Sc2GaAl3 (Pmm2)

Sc2GaAl3 was derived from Sc2ZnAl3 (Pmm2) by replacing Zn by Ga.

r2SCAN: meta-GGA DFT, gave the structure
PBEsol: plane-wave DFT, relaxed for itself

Computing times, on virtual CPUs of a shared AMD EPYC server
Method | k-points | One run
r2SCAN | 11×8×5 | 54 s on 1 CPU
PBEsol | 11×8×5 | 31 s on 1 CPU
r2SCAN+SOC | 11×8×5 | 2.3 min on 6 CPUs
HSE06 | 9×7×4 | 82 s on 2 CPUs
HSE12s | 9×7×4 | 71 s on 2 CPUs
One run is the wall time to compute the 6-atom cell from scratch, at fixed geometry with those k-points, plus any analysis of its bands, orbitals and charges, which differs between methods.

The plasma energy is the unscreened one, from the bands' slopes on the Fermi surface, which was sampled on a fine grid of its own, and not on the k-mesh. It is not the plasmon's energy, which is shifted by transitions between bands. Among metals that have been measured, Drude fits to optical data mostly come within 10% of such values for simple and noble metals. They are up to about 40% lower for transition metals and their compounds, and lower still for strongly correlated ones. The mean over directions is a root mean square. The product ρλ of resistivity and mean free path follows from the Fermi surface alone, which was sampled on a fine grid of its own, and not on the k-mesh. It assumes one mean free path λ for all electrons, and gives neither ρ nor λ by itself. The smaller it is, the less resistivity a thin film's or wire's surfaces add. As a guide to real films it is rough: among metals that have been measured, fits to resistivity against thickness match it for some, and are larger for most, at times tenfold. The mean over directions is a harmonic one.

Formation energy (eV/atom): r2SCAN gives −0.551, PBEsol gives −0.521
Volume per atom (Å³): r2SCAN gives 17.96, PBEsol gives 17.66
Drude plasma energy (mean over directions), in eV: r2SCAN gives 4.65, PBEsol gives 4.44
Resistivity times mean free path, ρλ (mean over directions), in 10⁻¹⁶ Ω m²: r2SCAN gives 15.6, PBEsol gives 16.0

It has no band gap in r2SCAN, and the states at the Fermi level are mainly Sc d and Al p. It has none in HSE06 or HSE12s either.

At 0 K, PBEsol finds no imaginary vibration in a supercell of 144 atoms, though the machine-learned potential MACE-MPA-0 finds a vibration that is very soft or unstable.

data_Sc2GaAl3
_symmetry_space_group_name_H-M 'Pmm2'
_symmetry_Int_Tables_number 25
_cell_length_a 3.194
_cell_length_b 4.41
_cell_length_c 7.65
_cell_angle_alpha 90
_cell_angle_beta 90
_cell_angle_gamma 90
loop_
_atom_site_label
_atom_site_fract_x
_atom_site_fract_y
_atom_site_fract_z
Al1 0.5 0 0.3341
Al2 0.5 0.5 0.1657
Al3 0.5 0.5 0.8303
Sc1 0 0 0.9978
Sc2 0 0.5 0.4996
Ga1 0.5 0 0.665